Relaxed structures: Ni2GeSi

Biaxial strain was applied to Ni2GeSi in the (010) plane. Positive strain is tensile. Indices refer to the conventional cell of the ordered crystal (Pmn21). The atoms and the rest of the lattice relaxed, so that the only stress is the imposed one.

Ni2GeSi (Pmn21), -2% biaxial strain in the (010) plane, relaxed in PBEsol (VASP):
{"group": "Pmn2_1", "cell": {"a": 3.29, "b": 5.386, "c": 5.536}, "sites": [["Ge", "2a", 0, 0.4366, 0.0834], ["Ni", "2a", 0, 0.2445, 0.6853], ["Ni", "2a", 0, 0.7726, 0.8153], ["Si", "2a", 0, 0.9317, 0.416]]}

Ni2GeSi (Pmn21), -1% biaxial strain in the (010) plane, relaxed in PBEsol (VASP):
{"group": "Pmn2_1", "cell": {"a": 3.323, "b": 5.311, "c": 5.592}, "sites": [["Ge", "2a", 0, 0.4352, 0.084], ["Ni", "2a", 0, 0.2458, 0.6867], ["Ni", "2a", 0, 0.7708, 0.8142], ["Si", "2a", 0, 0.9328, 0.4151]]}

Ni2GeSi (Pmn21), +1% biaxial strain in the (010) plane, relaxed in PBEsol (VASP):
{"group": "Pmn2_1", "cell": {"a": 3.39, "b": 5.214, "c": 5.705}, "sites": [["Ge", "2a", 0, 0.4352, 0.085], ["Ni", "2a", 0, 0.2466, 0.6896], ["Ni", "2a", 0, 0.7687, 0.8115], ["Si", "2a", 0, 0.935, 0.4139]]}

Ni2GeSi (Pmn21), +2% biaxial strain in the (010) plane, relaxed in PBEsol (VASP):
{"group": "Pmn2_1", "cell": {"a": 3.424, "b": 5.167, "c": 5.762}, "sites": [["Ge", "2a", 0, 0.4358, 0.0855], ["Ni", "2a", 0, 0.2468, 0.6913], ["Ni", "2a", 0, 0.7678, 0.8098], ["Si", "2a", 0, 0.9363, 0.4134]]}

Ni2GeSi (Pmn21), +2% biaxial strain in the (010) plane, other dimensions held, relaxed in PBEsol (VASP):
{"group": "Pmn2_1", "cell": {"a": 3.424, "b": 5.26, "c": 5.762}, "sites": [["Ge", "2a", 0, 0.4368, 0.0848], ["Ni", "2a", 0, 0.2451, 0.6911], ["Ni", "2a", 0, 0.768, 0.81], ["Si", "2a", 0, 0.9367, 0.414]]}
